Relaxed structures: RuWO5

The amount of N in strained RuWO5 was varied, by putting it in place of one O atom (next to 2 W) in cells of 28, 14 and 7 atoms. In each cell the atoms and the lattice normal to the strained plane relaxed.

RuWO5 (Amm2), under +0.75% of biaxial strain in the (100) plane (on the ordered crystal's own axes), relaxed in PBEsol:
{"group": "Amm2", "cell": {"a": 3.724, "b": 3.933, "c": 12.37}, "sites": [["O", "2a", 0, 0, 0.0052], ["O", "2a", 0, 0, 0.315], ["O", "2a", 0, 0, 0.678], ["O", "2b", 0.5, 0, 0.1564], ["O", "2b", 0.5, 0, 0.8474], ["Ru", "2a", 0, 0, 0.8479], ["W", "2a", 0, 0, 0.1502]]}

N substituting for O (next to 2 W) in RuWO5 (Amm2), under +0.75% of biaxial strain in the (100) plane (on the ordered crystal's own axes), 5% N, relaxed in PBEsol:
28
Lattice="1.9667 -6.1849 3.7326 -1.9667 -6.1849 -3.7326 7.8665 0 0.0001" pbc="T T T"
O 0.983 -7.405 -1.866
O 4.917 -7.392 -1.866
O 2.953 -5.064 -1.899
O 6.88 -5.064 -1.833
O 2.952 -11.487 0.015
O 6.877 -11.489 0.01
W 0.98 -11.117 -0.042
W 4.911 -11.126 0.014
O 0.983 -9.322 0.047
O 4.913 -9.335 -0.002
Ru 0.987 -7.391 0.003
Ru 4.914 -7.387 -0.005
O 2.949 -7 -0.017
O 6.884 -7.006 0.017
O 0.981 -5.302 -0.015
O 4.923 -5.305 -0.01
W 2.953 -4.932 0.042
W 6.888 -4.941 -0.014
O 2.951 -3.137 -0.046
O 6.887 -3.15 0.002
Ru 2.947 -1.207 -0.003
Ru 6.886 -1.202 0.005
O 0.984 -0.815 0.017
O 4.915 -0.821 -0.016
O 0.998 -7.368 1.871
O 4.902 -7.368 1.861
N 2.95 -5.007 1.866
O 6.883 -5.041 1.866

N substituting for O (next to 2 W) in RuWO5 (Amm2), under +0.75% of biaxial strain in the (100) plane (on the ordered crystal's own axes), 10% N, relaxed in PBEsol:
14
Lattice="-3.9333 0 -3.7028 -3.9333 0 3.7028 1.9666 6.1849 0" pbc="T T T"
O -3.195 1.099 -1.851
O -2.972 5.032 -1.851
O -1.001 0.862 -0.067
O -2.861 3.057 -0.058
W -6.79 1.266 -0.016
W -2.857 1.266 0.016
Ru -2.943 4.984 -0.001
Ru 0.991 4.984 0.001
O -4.924 5.353 0.013
O -0.99 5.353 -0.013
O -4.934 0.862 0.067
O -6.795 3.057 0.058
N -3.02 1.173 1.851
O -2.941 4.948 1.851

N substituting for O (next to 2 W) in RuWO5 (Amm2), under +0.75% of biaxial strain in the (100) plane (on the ordered crystal's own axes), 20% N, relaxed in PBEsol:
7
Lattice="0 0 3.7299 -3.9333 0 0 1.9666 -6.1849 0" pbc="T T T"
O 0.983 -5.323 0
W -0.983 -4.888 0
O -0.983 -3.094 0
Ru -0.983 -1.171 0
O -2.95 -0.864 0
N -0.983 -5.147 1.865
O -0.983 -1.16 1.865
